Relaxed structures: CuAlS2

In CuAlS2, one Cu atom in 8 was replaced by Fe, Te or Pt. All runs used one cell of 32 atoms, in which the atoms and the lattice relaxed.

Fe substituting for Cu in CuAlS2 (I-42d), 1 in 8, spin-polarized, relaxed in r2SCAN (VASP):
{"group": "I-4", "cell": {"a": 7.495, "c": 20.943}, "sites": [["Al", "4e", 0, 0, 0.2503], ["Al", "4f", 0, 0.5, 0.5001], ["Al", "8g", 0.2489, 0.7507, 0.1255], ["Cu", "2a", 0, 0, 0], ["Cu", "2c", 0, 0.5, 0.25], ["Cu", "2d", 0, 0.5, 0.75], ["Cu", "8g", 0.2494, 0.2502, 0.6248], ["Fe", "2b", 0, 0, 0.5], ["S", "8g", 0.0025, 0.7542, 0.1878], ["S", "8g", 0.0039, 0.7534, 0.6874], ["S", "8g", 0.004, 0.2536, 0.9375], ["S", "8g", 0.0044, 0.2548, 0.437]]}

Fe substituting for Cu in CuAlS2 (I-42d), 1 in 8, spin-polarized, relaxed in PBEsol (GPAW):
{"group": "I-4", "cell": {"a": 7.452, "c": 20.966}, "sites": [["Al", "4e", 0, 0, 0.2499], ["Al", "4f", 0, 0.5, 0.5001], ["Al", "8g", 0.2497, 0.7501, 0.1253], ["Cu", "2a", 0, 0, 0], ["Cu", "2c", 0, 0.5, 0.25], ["Cu", "2d", 0, 0.5, 0.75], ["Cu", "8g", 0.2491, 0.2494, 0.6245], ["Fe", "2b", 0, 0, 0.5], ["S", "8g", 0.0001, 0.2489, 0.1874], ["S", "8g", 0.0011, 0.7513, 0.6876], ["S", "8g", 0.0017, 0.2511, 0.9375], ["S", "8g", 0.002, 0.2497, 0.4378]]}

Te substituting for Cu in CuAlS2 (I-42d), 1 in 8, spin-polarized, relaxed in r2SCAN (VASP):
32
Lattice="5.4493 5.3403 0.1072 -5.4307 5.3217 0.005 5.543 0.1219 10.5618" pbc="T T T"
Cu 0.078 5.317 0.083
Al -2.639 7.943 0.064
S 3.873 6.441 1.086
S 1.51 3.975 1.318
S -1.339 6.622 1.383
S 1.345 9.351 1.369
Al -2.624 5.199 2.641
Al 2.744 5.261 2.684
Cu -0.004 8 2.679
Te -1.023 2.92 2.824
S 1.534 1.247 3.949
S 4.16 4.096 4.021
S 1.432 6.667 3.985
S -1.463 4.58 4.64
Cu 2.804 2.648 5.284
Al 5.565 5.395 5.301
Cu 2.772 8.014 5.316
Al 0.275 5.572 5.59
S 4.257 6.725 6.626
S 1.528 4.061 6.672
S 6.818 4.087 6.704
S 4.286 1.546 6.775
Al 5.541 8.067 7.941
Cu 2.867 5.441 7.991
Cu 8.246 5.444 7.972
Al 5.55 2.847 8.095
S 4.184 9.338 9.227
S 1.517 6.828 9.296
S 6.872 6.809 9.258
S 4.182 4.11 9.37
Cu 5.576 10.674 10.501
Al 8.143 8.136 10.588

Te substituting for Cu in CuAlS2 (I-42d), 1 in 8, spin-polarized, relaxed in PBEsol (GPAW) (doubtful):
32
Lattice="5.4117 5.2928 0.1212 -5.3857 5.2669 -0.0012 5.5202 0.132 10.5981" pbc="T T T"
Cu 0.082 5.26 0.112
Al -2.633 7.878 0.103
S 3.845 6.314 1.014
S 1.433 3.933 1.398
S -1.298 6.562 1.404
S 1.316 9.274 1.392
Al -2.578 5.122 2.661
Al 2.726 5.246 2.722
Cu -0.002 7.933 2.706
Te -1.052 2.729 2.761
S 1.569 1.284 3.971
S 1.429 6.675 4.018
S 4.138 4.053 4.051
S -1.336 4.481 4.559
Cu 2.818 2.637 5.328
Al 5.538 5.378 5.316
Cu 2.771 7.991 5.356
Al 0.309 5.54 5.626
S 4.201 6.681 6.646
S 1.568 4.023 6.713
S 6.812 4.076 6.719
S 4.229 1.53 6.809
Cu 2.867 5.402 8.024
Cu 8.174 5.403 8.022
Al 5.501 7.998 7.976
Al 5.524 2.84 8.116
S 6.823 6.733 9.308
S 1.538 6.765 9.321
S 4.148 9.282 9.268
S 4.18 4.12 9.411
Cu 0.186 5.261 10.367
Al 8.096 8.085 10.63

Pt substituting for Cu in CuAlS2 (I-42d), 1 in 8, spin-polarized, relaxed in r2SCAN (VASP):
{"group": "I-4", "cell": {"a": 7.5, "c": 21.006}, "sites": [["Al", "4e", 0, 0, 0.251], ["Al", "4f", 0, 0.5, 0.5006], ["Al", "8g", 0.2493, 0.7502, 0.1252], ["Cu", "2a", 0, 0, 0], ["Cu", "2c", 0, 0.5, 0.25], ["Cu", "2d", 0, 0.5, 0.75], ["Cu", "8g", 0.2477, 0.7518, 0.8742], ["Pt", "2b", 0, 0, 0.5], ["S", "8g", 0.0007, 0.2617, 0.4349], ["S", "8g", 0.0039, 0.753, 0.6872], ["S", "8g", 0.0044, 0.755, 0.1884], ["S", "8g", 0.0045, 0.2531, 0.9375]]}

Pt substituting for Cu in CuAlS2 (I-42d), 1 in 8, spin-polarized, relaxed in PBEsol (GPAW):
{"group": "I-4", "cell": {"a": 7.464, "c": 21.039}, "sites": [["Al", "4e", 0, 0, 0.251], ["Al", "4f", 0, 0.5, 0.5005], ["Al", "8g", 0.2492, 0.7497, 0.125], ["Cu", "2a", 0, 0, 0], ["Cu", "2c", 0, 0.5, 0.25], ["Cu", "2d", 0, 0.5, 0.75], ["Cu", "8g", 0.2464, 0.7514, 0.8738], ["Pt", "2b", 0, 0, 0.5], ["S", "8g", 0.0019, 0.7505, 0.6872], ["S", "8g", 0.0021, 0.7525, 0.1885], ["S", "8g", 0.0022, 0.2506, 0.9376], ["S", "8g", 0.0027, 0.7409, 0.4349]]}
